Relaxed structures: TaFe2Pt

Films of TaFe2Pt with (100) faces were cut to different thicknesses. Each has the bulk's composition, and bare surfaces. The in-plane lattice was held at the bulk's, and all atoms relaxed.

The (100) surface of TaFe2Pt (I-4m2), 3.7 Å film, spin-polarized, relaxed in PBEsol:
8
Lattice="7.7944 0 0 0 3.7204 0 0 0 14.8599" pbc="T T F"
Pt 5.95 0 6.518
Ta 3.978 1.86 6.488
Fe 1.797 0 6.608
Fe 7.76 1.86 6.822
Fe 3.863 0 8.038
Pt 2.053 1.86 8.341
Fe 5.695 1.86 8.252
Ta 0.081 0 8.372

The (100) surface of TaFe2Pt (I-4m2), 5.6 Å film, spin-polarized, relaxed in PBEsol:
12
Lattice="7.7944 0 0 0 3.7204 0 0 0 16.7198" pbc="T T F"
Fe 1.959 0 6.536
Fe 0.01 1.86 6.509
Pt 5.849 0 6.562
Ta 3.926 1.86 6.633
Ta 0.007 0 8.36
Fe 3.868 0 8.36
Pt 1.941 1.86 8.36
Fe 5.768 1.86 8.36
Ta 3.926 1.86 10.087
Fe 1.959 0 10.184
Pt 5.849 0 10.157
Fe 0.01 1.86 10.211

The (100) surface of TaFe2Pt (I-4m2), 7.4 Å film, spin-polarized, relaxed in PBEsol:
16
Lattice="7.7944 0 0 0 3.7204 0 0 0 18.5797" pbc="T T F"
Fe 1.895 0 6.541
Pt 5.879 0 6.534
Fe 0.036 1.86 6.529
Ta 3.902 1.86 6.647
Fe 3.876 0 8.256
Fe 5.847 1.86 8.311
Ta 0.014 0 8.413
Pt 1.934 1.86 8.42
Pt 5.831 0 10.16
Ta 3.912 1.86 10.167
Fe 1.95 0 10.268
Fe 7.773 1.86 10.324
Ta 0.005 0 11.933
Pt 1.982 1.86 12.046
Fe 5.792 1.86 12.039
Fe 3.933 0 12.051
